Relaxed structures: AgAl

The outermost plane of Al on both faces of a (100) film of AgAl was replaced by Ga, In or Sn. The film has 24 atoms in its cell. They relaxed, at the in-plane lattice that an earlier step gave it.

A (100) film of AgAl, about 9 Å thick ({110} on the underlying cubic axes), relaxed in PBEsol:
24
Lattice="2.853 0 0 0 16.0528 0 0 0 20.131" pbc="T T F"
Ag 0 3.048 6.561
Al 0 10.942 6.608
Ag 0 15.077 6.578
Al 0 6.905 6.656
Ag 1.427 12.946 7.761
Ag 1.427 1.031 7.901
Al 1.427 4.884 7.88
Al 1.427 8.987 7.908
Ag 0 3.08 9.435
Al 0 6.968 9.403
Al 0 11.087 9.359
Ag 0 15.039 9.361
Al 1.427 9.085 10.728
Ag 1.427 12.973 10.696
Ag 1.427 1.014 10.77
Al 1.427 4.965 10.772
Al 0 7.066 12.223
Ag 0 15.022 12.23
Al 0 11.169 12.251
Ag 0 3.107 12.37
Al 1.427 5.111 13.523
Al 1.427 9.148 13.475
Ag 1.427 0.976 13.553
Ag 1.427 13.005 13.57

A (100) film of AgAl, about 9 Å thick ({110} on the underlying cubic axes), relaxed in r2SCAN:
24
Lattice="2.853 0 0 0 16.0528 0 0 0 20.131" pbc="T T F"
Ag 0 3.117 6.542
Ag 0 15.074 6.521
Al 0 6.91 6.641
Al 0 10.873 6.587
Ag 1.427 12.914 7.714
Ag 1.427 1.053 7.862
Al 1.427 4.949 7.928
Al 1.427 8.959 7.916
Al 0 11.037 9.335
Ag 0 15.039 9.342
Ag 0 3.102 9.45
Al 0 6.988 9.4
Al 1.427 9.065 10.731
Ag 1.427 12.951 10.681
Ag 1.427 1.014 10.789
Al 1.427 5.016 10.796
Al 0 7.093 12.214
Al 0 11.104 12.203
Ag 0 15 12.269
Ag 0 3.138 12.417
Al 1.427 5.18 13.544
Al 1.427 9.142 13.49
Ag 1.427 0.979 13.61
Ag 1.427 12.935 13.589

A (100) film of AgAl, about 9 Å thick ({110} on the underlying cubic axes), with Ga for the outermost Al, relaxed in PBEsol:
24
Lattice="2.853 0 0 0 16.0528 0 0 0 20.0057" pbc="T T F"
Ga 0 10.866 6.411
Ga 0 6.879 6.538
Ag 0 15.104 6.53
Ag 0 3.151 6.562
Ag 1.427 12.939 7.68
Al 1.427 8.972 7.83
Ag 1.427 1.076 7.853
Al 1.427 4.945 7.924
Al 0 11.076 9.211
Ag 0 15.051 9.288
Ag 0 3.096 9.429
Al 0 6.968 9.355
Ag 1.427 12.957 10.577
Ag 1.427 1.002 10.718
Al 1.427 9.085 10.651
Al 1.427 4.977 10.795
Al 0 11.107 12.082
Al 0 7.081 12.176
Ag 0 14.977 12.153
Ag 0 3.114 12.326
Ag 1.427 12.902 13.443
Ag 1.427 0.948 13.476
Ga 1.427 9.174 13.468
Ga 1.427 5.186 13.595

A (100) film of AgAl, about 9 Å thick ({110} on the underlying cubic axes), with Ga for the outermost Al, relaxed in r2SCAN:
24
Lattice="2.853 0 0 0 16.0528 0 0 0 20.0057" pbc="T T F"
Ga 0 10.799 6.429
Ag 0 3.2 6.512
Ga 0 6.83 6.547
Ag 0 15.104 6.458
Ag 1.427 12.918 7.634
Ag 1.427 1.095 7.803
Al 1.427 8.923 7.822
Al 1.427 4.965 7.966
Al 0 11.031 9.194
Ag 0 15.059 9.261
Ag 0 3.102 9.441
Al 0 6.978 9.364
Al 1.427 9.075 10.642
Ag 1.427 12.951 10.565
Ag 1.427 0.994 10.745
Al 1.427 5.021 10.811
Al 0 11.088 12.04
Al 0 7.129 12.184
Ag 0 14.957 12.202
Ag 0 3.135 12.372
Ag 1.427 0.949 13.547
Ga 1.427 9.223 13.459
Ag 1.427 12.853 13.494
Ga 1.427 5.254 13.577

A (100) film of AgAl, about 9 Å thick ({110} on the underlying cubic axes), with In for the outermost Al, relaxed in PBEsol:
24
Lattice="2.853 0 0 0 16.0528 0 0 0 20.0057" pbc="T T F"
In 0 10.842 6.021
In 0 6.826 6.063
Ag 0 15.148 6.525
Ag 0 3.259 6.612
Ag 1.427 12.966 7.635
Ag 1.427 1.133 7.853
Al 1.427 8.896 7.898
Al 1.427 4.974 8.041
Al 0 11.08 9.11
Ag 0 15.076 9.265
Al 0 6.965 9.352
Ag 0 3.092 9.493
Ag 1.427 12.961 10.513
Ag 1.427 0.977 10.74
Al 1.427 9.088 10.654
Al 1.427 4.973 10.896
Al 0 11.079 11.965
Al 0 7.156 12.108
Ag 0 14.919 12.153
Ag 0 3.087 12.371
Ag 1.427 12.793 13.394
Ag 1.427 0.904 13.48
In 1.427 9.227 13.943
In 1.427 5.21 13.985

A (100) film of AgAl, about 9 Å thick ({110} on the underlying cubic axes), with In for the outermost Al, relaxed in r2SCAN:
24
Lattice="2.853 0 0 0 16.0528 0 0 0 20.0057" pbc="T T F"
In 0 10.817 5.931
In 0 6.811 6.029
Ag 0 15.143 6.46
Ag 0 3.333 6.588
Ag 1.427 12.933 7.58
Ag 1.427 1.16 7.802
Al 1.427 8.88 7.861
Al 1.427 5.032 8.081
Al 0 11.027 9.068
Ag 0 15.08 9.238
Al 0 6.988 9.381
Ag 0 3.114 9.511
Ag 1.427 12.938 10.495
Al 1.427 9.064 10.625
Ag 1.427 0.973 10.767
Al 1.427 5.026 10.938
Al 0 11.02 11.925
Al 0 7.172 12.144
Ag 0 14.892 12.203
Ag 0 3.119 12.426
Ag 1.427 12.72 13.417
Ag 1.427 0.909 13.546
In 1.427 9.242 13.977
In 1.427 5.235 14.075

A (100) film of AgAl, about 9 Å thick ({110} on the underlying cubic axes), with Sn for the outermost Al, relaxed in PBEsol:
24
Lattice="2.853 0 0 0 16.0528 0 0 0 20.0057" pbc="T T F"
Sn 0 10.907 6.01
Sn 0 6.756 6.2
Ag 0 15.171 6.508
Ag 0 3.211 6.585
Ag 1.427 12.996 7.637
Al 1.427 8.95 7.809
Ag 1.427 1.123 7.859
Al 1.427 4.936 8.048
Al 0 11.086 9.063
Ag 0 15.072 9.269
Al 0 6.957 9.406
Ag 0 3.1 9.489
Ag 1.427 12.953 10.517
Al 1.427 9.096 10.599
Ag 1.427 0.981 10.737
Al 1.427 4.966 10.943
Al 0 11.116 11.957
Ag 0 14.93 12.147
Al 0 7.103 12.197
Ag 0 3.057 12.368
Ag 1.427 12.842 13.421
Ag 1.427 0.882 13.497
Sn 1.427 9.296 13.805
Sn 1.427 5.146 13.996

A (100) film of AgAl, about 9 Å thick ({110} on the underlying cubic axes), with Sn for the outermost Al, relaxed in r2SCAN:
24
Lattice="2.853 0 0 0 16.0528 0 0 0 20.0057" pbc="T T F"
Sn 0 10.853 5.984
Sn 0 6.751 6.201
Ag 0 15.166 6.439
Ag 0 3.244 6.528
Ag 1.427 12.976 7.605
Ag 1.427 1.137 7.813
Al 1.427 8.933 7.814
Al 1.427 4.957 8.066
Al 0 11.046 9.056
Ag 0 15.077 9.246
Al 0 6.964 9.413
Ag 0 3.107 9.495
Ag 1.427 12.946 10.511
Al 1.427 9.089 10.593
Ag 1.427 0.975 10.759
Al 1.427 5.006 10.95
Al 0 11.095 11.94
Al 0 7.12 12.192
Ag 0 14.915 12.193
Ag 0 3.077 12.401
Ag 1.427 12.809 13.477
Ag 1.427 0.886 13.567
Sn 1.427 9.302 13.805
Sn 1.427 5.199 14.022
